Relaxed structures: Ca2MnSe3

In Ca2MnSe3, the spins of the Mn atoms were started parallel, alternating in sign from one plane of Mn to the next, or absent. Indices refer to the conventional cell of the ordered crystal (Cmcm). The atoms, the lattice and the sizes of the moments relaxed in each state.

Ca2MnSe3 (Cmcm), spins ferromagnetic, relaxed in PBEsol (GPAW):
{"group": "Cmcm", "cell": {"a": 4.034, "b": 13.109, "c": 11.068}, "sites": [["Ca", "4a", 0, 0, 0], ["Ca", "4c", 0, 0.2398, 0.75], ["Mn", "4c", 0, 0.474, 0.25], ["Se", "4c", 0, 0.0896, 0.25], ["Se", "8f", 0, 0.3546, 0.0801]]}

Ca2MnSe3 (Cmcm), spins alternating (001) planes, relaxed in r2SCAN (VASP):
{"group": "Cmcm", "cell": {"a": 4.082, "b": 13.385, "c": 11.303}, "sites": [["Ca", "4a", 0, 0, 0], ["Ca", "4c", 0, 0.2371, 0.75], ["Mn", "4c", 0, 0.4786, 0.25], ["Se", "4c", 0, 0.093, 0.25], ["Se", "8f", 0, 0.359, 0.0826]]}

Ca2MnSe3 (Cmcm), spins alternating (001) planes, relaxed in PBEsol (GPAW):
{"group": "Cmcm", "cell": {"a": 4.037, "b": 13.099, "c": 10.97}, "sites": [["Ca", "4b", 0, 0.5, 0], ["Ca", "4c", 0, 0.2592, 0.25], ["Mn", "4c", 0, 0.026, 0.75], ["Se", "4c", 0, 0.4109, 0.75], ["Se", "8f", 0, 0.1455, 0.5794]]}

Ca2MnSe3 (Cmcm), no spin, relaxed in r2SCAN (VASP):
{"group": "Cmcm", "cell": {"a": 4.023, "b": 12.658, "c": 11.251}, "sites": [["Ca", "4a", 0, 0, 0], ["Ca", "4c", 0, 0.2419, 0.75], ["Mn", "4c", 0, 0.4814, 0.25], ["Se", "4c", 0, 0.0737, 0.25], ["Se", "8f", 0, 0.3573, 0.0912]]}

Ca2MnSe3 (Cmcm), no spin, relaxed in PBEsol (GPAW):
{"group": "Cmcm", "cell": {"a": 3.994, "b": 12.263, "c": 11.05}, "sites": [["Ca", "4a", 0, 0, 0], ["Ca", "4c", 0, 0.2454, 0.75], ["Mn", "4c", 0, 0.4786, 0.25], ["Se", "4c", 0, 0.0693, 0.25], ["Se", "8f", 0, 0.3515, 0.0894]]}
